Relaxed structures: ZnV2O4

In ZnV2O4, one V atom in 8 was replaced by Mn or Sn. All runs used one cell of 28 atoms, in which the atoms and the lattice relaxed.

ZnV2O4 (I41/amd), spin-polarized, relaxed in vdW-DF2 (VASP):
{"group": "I4_1/amd", "origin": 2, "cell": {"a": 6.02, "c": 8.699}, "sites": [["O", "16h", 0, 0.0198, 0.2615], ["V", "8d", 0, 0, 0.5], ["Zn", "4a", 0, 0.25, 0.875]]}

ZnV2O4 (I41/amd), spin-polarized, relaxed in HSE06 (our DFT code):
{"group": "I4_1/amd", "origin": 2, "cell": {"a": 5.927, "c": 8.484}, "sites": [["O", "16h", 0, 0.0237, 0.2579], ["V", "8d", 0, 0, 0.5], ["Zn", "4a", 0, 0.25, 0.875]]}

Mn substituting for V in ZnV2O4 (I41/amd), 1 in 8, spin-polarized, relaxed in PBEsol (our DFT code):
{"group": "P2/m", "cell": {"a": 5.887, "b": 5.807, "c": 8.374, "beta": 90.68}, "sites": [["Mn", "1c", 0, 0, 0.5], ["O", "2m", 0.0335, 0, 0.2532], ["O", "2m", 0.4805, 0, 0.2577], ["O", "2n", 0.016, 0.5, 0.2402], ["O", "2n", 0.4905, 0.5, 0.2404], ["O", "4o", 0.2505, 0.2693, 0.0069], ["O", "4o", 0.2534, 0.2303, 0.486], ["V", "1b", 0, 0.5, 0], ["V", "1e", 0.5, 0.5, 0], ["V", "1g", 0.5, 0, 0.5], ["V", "4o", 0.2543, 0.259, 0.2456], ["Zn", "2m", 0.2465, 0, 0.8698], ["Zn", "2n", 0.2443, 0.5, 0.6206]]}

Mn substituting for V in ZnV2O4 (I41/amd), 1 in 8, spin-polarized, relaxed in vdW-DF2 (VASP):
{"group": "P2/m", "cell": {"a": 6.039, "b": 5.997, "c": 8.747, "beta": 90.42}, "sites": [["Mn", "1c", 0, 0, 0.5], ["O", "2m", 0.0293, 0, 0.2487], ["O", "2m", 0.4862, 0, 0.2607], ["O", "2n", 0.02, 0.5, 0.2354], ["O", "2n", 0.4789, 0.5, 0.241], ["O", "4o", 0.2497, 0.2278, 0.4866], ["O", "4o", 0.2536, 0.271, 0.0115], ["V", "1b", 0, 0.5, 0], ["V", "1e", 0.5, 0.5, 0], ["V", "1g", 0.5, 0, 0.5], ["V", "4o", 0.253, 0.2468, 0.2481], ["Zn", "2m", 0.2488, 0, 0.8763], ["Zn", "2n", 0.2463, 0.5, 0.6246]]}

Mn substituting for V in ZnV2O4 (I41/amd), 1 in 8, spin-polarized, relaxed in r2SCAN (our DFT code):
{"group": "P2/m", "cell": {"a": 5.883, "b": 5.858, "c": 8.552, "beta": 90.27}, "sites": [["Mn", "1c", 0, 0, 0.5], ["O", "2m", 0.0276, 0, 0.2481], ["O", "2m", 0.487, 0, 0.2609], ["O", "2n", 0.0167, 0.5, 0.2345], ["O", "2n", 0.4802, 0.5, 0.2443], ["O", "4o", 0.2446, 0.2274, 0.4887], ["O", "4o", 0.2544, 0.2693, 0.0107], ["V", "1b", 0, 0.5, 0], ["V", "1e", 0.5, 0.5, 0], ["V", "1g", 0.5, 0, 0.5], ["V", "4o", 0.2529, 0.248, 0.2475], ["Zn", "2m", 0.2488, 0, 0.8766], ["Zn", "2n", 0.2451, 0.5, 0.6249]]}

Sn substituting for V in ZnV2O4 (I41/amd), 1 in 8, spin-polarized, relaxed in PBEsol (our DFT code):
{"group": "P2/m", "cell": {"a": 5.993, "b": 5.841, "c": 8.398, "beta": 91.31}, "sites": [["O", "2m", 0.0342, 0, 0.2529], ["O", "2m", 0.4795, 0, 0.2574], ["O", "2n", 0.023, 0.5, 0.24], ["O", "2n", 0.4979, 0.5, 0.2398], ["O", "4o", 0.2507, 0.2706, 0.0023], ["O", "4o", 0.2544, 0.2374, 0.4853], ["Sn", "1c", 0, 0, 0.5], ["V", "1b", 0, 0.5, 0], ["V", "1e", 0.5, 0.5, 0], ["V", "1g", 0.5, 0, 0.5], ["V", "4o", 0.2627, 0.266, 0.2388], ["Zn", "2m", 0.2504, 0, 0.8696], ["Zn", "2n", 0.2372, 0.5, 0.626]]}

Sn substituting for V in ZnV2O4 (I41/amd), 1 in 8, spin-polarized, relaxed in vdW-DF2 (VASP) (doubtful):
{"group": "P2/m", "cell": {"a": 6.182, "b": 6.041, "c": 8.732, "beta": 91.16}, "sites": [["O", "2m", 0.0322, 0, 0.2551], ["O", "2m", 0.483, 0, 0.2634], ["O", "2n", 0.0237, 0.5, 0.2357], ["O", "2n", 0.4906, 0.5, 0.238], ["O", "4o", 0.254, 0.2727, 0.0071], ["O", "4o", 0.2553, 0.2353, 0.4877], ["Sn", "1c", 0, 0, 0.5], ["V", "1b", 0, 0.5, 0], ["V", "1e", 0.5, 0.5, 0], ["V", "1g", 0.5, 0, 0.5], ["V", "4o", 0.2609, 0.2608, 0.2437], ["Zn", "2m", 0.2511, 0, 0.8738], ["Zn", "2n", 0.2418, 0.5, 0.6297]]}

Sn substituting for V in ZnV2O4 (I41/amd), 1 in 8, spin-polarized, relaxed in r2SCAN (our DFT code) (doubtful):
{"group": "P2/m", "cell": {"a": 6.025, "b": 5.871, "c": 8.53, "beta": 90.8}, "sites": [["O", "2m", 0.027, 0, 0.2581], ["O", "2m", 0.4846, 0, 0.2647], ["O", "2n", 0.0193, 0.5, 0.2348], ["O", "2n", 0.4923, 0.5, 0.2396], ["O", "4o", 0.2521, 0.2356, 0.4899], ["O", "4o", 0.2542, 0.2707, 0.0063], ["Sn", "1c", 0, 0, 0.5], ["V", "1b", 0, 0.5, 0], ["V", "1e", 0.5, 0.5, 0], ["V", "1g", 0.5, 0, 0.5], ["V", "4o", 0.2597, 0.2618, 0.2446], ["Zn", "2m", 0.2515, 0, 0.8725], ["Zn", "2n", 0.2425, 0.5, 0.6308]]}

Sn substituting for V in ZnV2O4 (I41/amd), 1 in 8, spin-polarized, relaxed in HSE06 (our DFT code) (doubtful):
{"group": "P2/m", "cell": {"a": 6.019, "b": 5.904, "c": 8.561, "beta": 90.64}, "sites": [["O", "2m", 0.024, 0, 0.2596], ["O", "2m", 0.486, 0, 0.2668], ["O", "2n", 0.0227, 0.5, 0.2334], ["O", "2n", 0.4842, 0.5, 0.2387], ["O", "4o", 0.2517, 0.233, 0.4909], ["O", "4o", 0.2538, 0.2719, 0.0066], ["Sn", "1c", 0, 0, 0.5], ["V", "1b", 0, 0.5, 0], ["V", "1e", 0.5, 0.5, 0], ["V", "1g", 0.5, 0, 0.5], ["V", "4o", 0.2577, 0.2535, 0.2452], ["Zn", "2m", 0.2525, 0, 0.8752], ["Zn", "2n", 0.2458, 0.5, 0.6327]]}
